Relaxed structures: ScInAlN3

In strained ScInAlN3, one In atom in 4 was replaced by Ti, Zn or Pb. All runs used one cell of 24 atoms, in which the atoms and the lattice normal to the strained plane relaxed.

ScInAlN3 (P3m1), under -1.5% of biaxial strain in the (0001) plane, relaxed in PBEsol (VASP):
{"group": "P3m1", "cell": {"a": 3.075, "c": 7.663}, "sites": [["Al", "1c", "2/3", "1/3", 0.6624], ["In", "1a", 0, 0, 0.9951], ["N", "1a", 0, 0, 0.5148], ["N", "1b", "1/3", "2/3", 0.8057], ["N", "1c", "2/3", "1/3", 0.1776], ["Sc", "1b", "1/3", "2/3", 0.3444]]}

Ti substituting for In in ScInAlN3 (P3m1), under -1.5% of biaxial strain in the (0001) plane, 1 in 4, spin-polarized, relaxed in PBEsol (VASP):
{"group": "P3m1", "cell": {"a": 6.15, "c": 7.594}, "sites": [["Al", "1b", "1/3", "2/3", 0.3381], ["Al", "3d", 0.3291, 0.1646, 0.3353], ["In", "3d", 0.002, 0.501, 0.0086], ["N", "1a", 0, 0, 0.4844], ["N", "1b", "1/3", "2/3", 0.8239], ["N", "1c", "2/3", "1/3", 0.193], ["N", "3d", 0.162, 0.3239, 0.1893], ["N", "3d", 0.3153, 0.1577, 0.8331], ["N", "3d", 0.5004, 0.0007, 0.4843], ["Sc", "1c", "2/3", "1/3", 0.6581], ["Sc", "3d", 0.167, 0.3339, 0.6552], ["Ti", "1a", 0, 0, 0.9853]]}

Zn substituting for In in ScInAlN3 (P3m1), under -1.5% of biaxial strain in the (0001) plane, 1 in 4, relaxed in PBEsol (VASP):
{"group": "P3m1", "cell": {"a": 6.15, "c": 7.603}, "sites": [["Al", "1b", "1/3", "2/3", 0.3383], ["Al", "3d", 0.3275, 0.1638, 0.3333], ["In", "3d", 0.0002, 0.5001, 0.0063], ["N", "1a", 0, 0, 0.4854], ["N", "1b", "1/3", "2/3", 0.8225], ["N", "1c", "2/3", "1/3", 0.196], ["N", "3d", 0.0007, 0.5004, 0.4861], ["N", "3d", 0.166, 0.3321, 0.1938], ["N", "3d", 0.3313, 0.1657, 0.8238], ["Sc", "1c", "2/3", "1/3", 0.6544], ["Sc", "3d", 0.1658, 0.3316, 0.6595], ["Zn", "1a", 0, 0, 0.9948]]}

Pb substituting for In in ScInAlN3 (P3m1), under -1.5% of biaxial strain in the (0001) plane, 1 in 4, spin-polarized, relaxed in PBEsol (VASP):
{"group": "P3m1", "cell": {"a": 6.15, "c": 7.783}, "sites": [["Al", "1b", "1/3", "2/3", 0.3411], ["Al", "3d", 0.334, 0.167, 0.3397], ["In", "3d", 0.0004, 0.5002, 0.0049], ["N", "1a", 0, 0, 0.4849], ["N", "1b", "1/3", "2/3", 0.8247], ["N", "1c", "2/3", "1/3", 0.1913], ["N", "3d", 0.1715, 0.3429, 0.2023], ["N", "3d", 0.339, 0.1695, 0.8153], ["N", "3d", 0.5005, 0.0009, 0.4844], ["Pb", "1a", 0, 0, 0.0059], ["Sc", "1c", "2/3", "1/3", 0.651], ["Sc", "3d", 0.1667, 0.3334, 0.6537]]}
